Relaxed structures: Ge4STe3

In Ge4STe3, one S atom in 4 was replaced by Cl, Br or Sb. All runs used one cell of 32 atoms, in which the atoms and the lattice relaxed.

Cl substituting for S in Ge4STe3 (Cm), 1 in 4, relaxed in r2SCAN:
32
Lattice="-0.6836 0 8.7198 -0.3418 -8.1409 4.3599 12.0586 0 -0.117" pbc="T T T"
S 9.219 0 1.716
Te 3.055 0 1.949
Ge 11.869 -4.069 2.115
Ge 5.817 0 2.126
Ge 11.71 0 2.066
Te 5.863 -6.12 4.106
Te 5.831 -2.067 4.074
Te -0.117 -6.104 4.164
Te -0.176 -2.037 4.161
Ge 8.581 -2.112 4.292
Ge 8.7 -6.3 4.432
Ge 2.692 -5.965 4.519
Ge 2.628 -2.163 4.479
Cl 8.609 0 5.999
S 2.827 -4.07 6.113
Te 8.731 -4.139 6.23
Te 2.587 0 6.306
Ge 5.285 -4.052 6.433
Ge 11.528 -4.072 6.475
Ge 5.446 0 6.531
Ge -0.358 0 6.605
Te 5.489 -6.074 8.434
Te -0.518 -6.104 8.521
Te -0.459 -2.036 8.524
Te 5.521 -2.021 8.466
Ge 8.24 -6.029 8.651
Ge 2.286 -5.978 8.839
Ge 8.359 -1.841 8.792
Ge 2.35 -2.176 8.879
S 2.485 -4.071 10.472
Te 8.389 -4.002 10.59
Ge 4.943 -4.089 10.793

Cl substituting for S in Ge4STe3 (Cm), 1 in 4, relaxed in PBE:
32
Lattice="-0.5406 0 8.6433 -0.2703 -8.2477 4.3216 12.0442 0 0.0807" pbc="T T T"
S 9.196 0 1.909
Te 3.046 0 2.019
Ge 5.849 0 2.132
Ge 11.728 0 2.204
Te 5.888 -2.084 4.149
Te -0.075 -6.185 4.153
Te 5.92 -6.193 4.18
Te -0.117 -2.065 4.156
Ge 8.669 -2.139 4.376
Ge 2.771 -6.057 4.525
Ge 2.71 -2.206 4.48
Ge 8.785 -6.373 4.558
S 2.881 -4.134 6.148
Cl 8.768 0 6.173
Te 2.711 0 6.314
Te 8.803 -4.181 6.365
Ge 5.378 -4.117 6.419
Ge -0.398 -4.121 6.483
Ge -0.273 0 6.493
Ge 5.594 0 6.508
Te -0.387 -6.182 8.478
Te 5.618 -6.164 8.471
Te -0.345 -2.063 8.475
Te 5.65 -2.054 8.502
Ge 8.399 -6.109 8.698
Ge 2.44 -6.042 8.802
Ge 2.501 -2.19 8.846
Ge 8.514 -1.875 8.88
S 2.611 -4.114 10.469
Ge 5.107 -4.131 10.741
Te 8.533 -4.067 10.687
Ge -0.668 -4.126 10.804

Br substituting for S in Ge4STe3 (Cm), 1 in 4, relaxed in r2SCAN:
32
Lattice="-0.6818 0 8.7168 -0.3409 -8.1818 4.3584 12.0677 0 -0.1142" pbc="T T T"
S 9.224 0 1.708
Te 3.058 0 1.941
Ge 11.875 -4.089 2.126
Ge 5.815 0 2.115
Ge 11.707 0 2.069
Te 5.877 -6.15 4.095
Te 5.831 -2.084 4.05
Te -0.111 -6.131 4.174
Ge 8.572 -2.185 4.245
Te -0.182 -2.045 4.167
Ge 8.71 -6.316 4.44
Ge 2.695 -5.996 4.515
Ge 2.617 -2.169 4.471
S 2.824 -4.089 6.101
Br 8.696 0 6.139
Te 8.733 -4.148 6.247
Te 2.618 0 6.292
Ge 5.276 -4.07 6.422
Ge 11.534 -4.092 6.484
Ge 5.465 0 6.537
Ge -0.337 0 6.622
Te 5.49 -6.098 8.409
Te -0.523 -6.137 8.525
Te -0.452 -2.05 8.532
Te 5.537 -2.031 8.453
Ge 8.231 -5.997 8.604
Ge 2.276 -6.013 8.829
Ge 8.369 -1.866 8.798
Ge 2.354 -2.186 8.873
S 2.484 -4.093 10.459
Te 8.392 -4.034 10.605
Ge 4.935 -4.112 10.781

Br substituting for S in Ge4STe3 (Cm), 1 in 4, relaxed in PBE:
32
Lattice="-0.5478 0 8.6555 -0.2739 -8.2684 4.3277 12.0721 0 0.0725" pbc="T T T"
S 9.213 0 1.898
Te 3.055 0 2.011
Ge 5.854 0 2.129
Ge -0.133 -4.139 2.181
Ge 11.738 0 2.214
Te 5.895 -2.093 4.127
Te -0.067 -6.198 4.166
Te 5.941 -6.208 4.168
Te -0.123 -2.069 4.166
Ge 8.673 -2.19 4.323
Ge 2.775 -6.074 4.524
Ge 2.706 -2.208 4.48
Ge 8.801 -6.375 4.562
S 2.885 -4.144 6.144
Te 2.725 0 6.313
Br 8.794 0 6.297
Te 8.821 -4.169 6.374
Ge 5.377 -4.126 6.424
Ge -0.407 -4.129 6.508
Ge -0.248 0 6.528
Ge 5.603 0 6.523
Te -0.397 -6.199 8.494
Te 5.621 -6.176 8.455
Te -0.341 -2.07 8.494
Te 5.667 -2.06 8.495
Ge 8.399 -6.078 8.651
Ge 2.432 -6.061 8.808
Ge 2.501 -2.195 8.852
Ge 8.527 -1.893 8.889
S 2.611 -4.124 10.472
Te 8.547 -4.099 10.702
Ge 5.103 -4.142 10.752

Sb substituting for S in Ge4STe3 (Cm), 1 in 4, relaxed in r2SCAN:
32
Lattice="-0.7898 0 8.8003 -0.3949 -8.1224 4.4001 12.0633 0 -0.2632" pbc="T T T"
S 9.219 0 1.513
Te 3.067 0 1.863
Ge 11.775 -4.044 2.038
Ge 11.658 0 1.957
Ge 5.807 0 2.128
Te 5.839 -6.106 4.006
Te 5.788 -2.062 4.016
Te -0.193 -6.078 4.22
Te -0.252 -2.02 4.205
Ge 8.667 -6.29 4.28
Ge 8.563 -2.046 4.386
Ge 2.638 -5.955 4.464
Ge 2.575 -2.134 4.457
S 2.802 -4.063 6.067
Te 8.643 -4.116 6.168
Sb 8.581 0 6.228
Te 2.617 0 6.26
Ge 5.24 -4.052 6.436
Ge 11.38 -4.079 6.438
Ge 5.421 0 6.507
Ge 11.337 0 6.454
Te 5.393 -6.061 8.416
Te 5.444 -2.017 8.406
Te -0.647 -6.102 8.605
Te -0.588 -2.044 8.62
Ge 8.272 -1.832 8.681
Ge 8.168 -6.077 8.786
Ge 2.18 -5.988 8.857
Ge 2.243 -2.167 8.864
S 2.407 -4.06 10.467
Te 8.248 -4.006 10.568
Ge 4.845 -4.07 10.836

Sb substituting for S in Ge4STe3 (Cm), 1 in 4, relaxed in PBE:
32
Lattice="-0.6253 0 8.6994 -0.3127 -8.2207 4.3497 12.0808 0 -0.0331" pbc="T T T"
S 9.225 0 1.742
Te 3.074 0 1.948
Ge 11.7 0 2.119
Ge 11.848 -4.097 2.176
Ge 5.855 0 2.153
Te 5.914 -6.176 4.108
Te 5.874 -2.078 4.107
Te -0.121 -6.159 4.172
Te -0.172 -2.048 4.173
Ge 8.776 -6.378 4.416
Ge 2.748 -6.038 4.472
Ge 2.694 -2.169 4.472
Ge 8.695 -2.088 4.477
S 2.888 -4.118 6.11
Te 8.756 -4.16 6.301
Te 2.722 0 6.293
Sb 8.721 0 6.322
Ge 5.358 -4.108 6.436
Ge 11.535 -4.124 6.525
Ge 5.57 0 6.5
Ge 11.518 0 6.52
Te -0.485 -6.173 8.523
Te 5.561 -6.143 8.456
Te -0.433 -2.061 8.522
Te 5.602 -2.045 8.458
Ge 2.382 -6.051 8.822
Ge 8.382 -6.133 8.826
Ge 2.435 -2.183 8.822
Ge 8.463 -1.843 8.765
S 2.575 -4.103 10.459
Te 8.444 -4.06 10.651
Ge 5.045 -4.112 10.785
